Relaxed structures: TiTa3Co8

A uniaxial stress strained TiTa3Co8 along [0001]. Positive strain is tensile. The atoms and the rest of the lattice relaxed, so that the only stress is the imposed one.

TiTa3Co8 (P3m1), -1.5% uniaxial strain along [0001], relaxed in LDA (VASP):
{"group": "P3m1", "cell": {"a": 4.662, "c": 7.458}, "sites": [["Co", "1a", 0, 0, 0.4994], ["Co", "1a", 0, 0, 0.9989], ["Co", "3d", 0.1687, 0.3373, 0.7491], ["Co", "3d", 0.336, 0.168, 0.2504], ["Ta", "1b", "1/3", "2/3", 0.0711], ["Ta", "1c", "2/3", "1/3", 0.5602], ["Ta", "1c", "2/3", "1/3", 0.9335], ["Ti", "1b", "1/3", "2/3", 0.4387]]}

TiTa3Co8 (P3m1), -0.75% uniaxial strain along [0001], relaxed in LDA (VASP):
{"group": "P3m1", "cell": {"a": 4.652, "c": 7.515}, "sites": [["Co", "1a", 0, 0, 0.4994], ["Co", "1a", 0, 0, 0.999], ["Co", "3d", 0.1684, 0.3368, 0.7491], ["Co", "3d", 0.3357, 0.1678, 0.2504], ["Ta", "1b", "1/3", "2/3", 0.0714], ["Ta", "1c", "2/3", "1/3", 0.5605], ["Ta", "1c", "2/3", "1/3", 0.933], ["Ti", "1b", "1/3", "2/3", 0.4381]]}

TiTa3Co8 (P3m1), +0.75% uniaxial strain along [0001], relaxed in LDA (VASP):
{"group": "P3m1", "cell": {"a": 4.633, "c": 7.629}, "sites": [["Co", "1a", 0, 0, 0.4994], ["Co", "1a", 0, 0, 0.9991], ["Co", "3d", 0.168, 0.3361, 0.7492], ["Co", "3d", 0.3351, 0.1676, 0.2506], ["Ta", "1b", "1/3", "2/3", 0.0723], ["Ta", "1c", "2/3", "1/3", 0.5612], ["Ta", "1c", "2/3", "1/3", 0.9317], ["Ti", "1b", "1/3", "2/3", 0.4369]]}

TiTa3Co8 (P3m1), +1.5% uniaxial strain along [0001], relaxed in LDA (VASP):
{"group": "P3m1", "cell": {"a": 4.624, "c": 7.686}, "sites": [["Co", "1a", 0, 0, 0.4994], ["Co", "1a", 0, 0, 0.9992], ["Co", "3d", 0.1679, 0.3357, 0.7492], ["Co", "3d", 0.3349, 0.1675, 0.2508], ["Ta", "1b", "1/3", "2/3", 0.0728], ["Ta", "1c", "2/3", "1/3", 0.5616], ["Ta", "1c", "2/3", "1/3", 0.931], ["Ti", "1b", "1/3", "2/3", 0.4362]]}

TiTa3Co8 (P3m1), +1.5% uniaxial strain along [0001], other dimensions held, relaxed in LDA (VASP):
{"group": "P3m1", "cell": {"a": 4.642, "c": 7.686}, "sites": [["Co", "1a", 0, 0, 0.4994], ["Co", "1a", 0, 0, 0.9992], ["Co", "3d", 0.1679, 0.3357, 0.7492], ["Co", "3d", 0.3349, 0.1675, 0.2506], ["Ta", "1b", "1/3", "2/3", 0.0726], ["Ta", "1c", "2/3", "1/3", 0.5616], ["Ta", "1c", "2/3", "1/3", 0.9313], ["Ti", "1b", "1/3", "2/3", 0.4365]]}
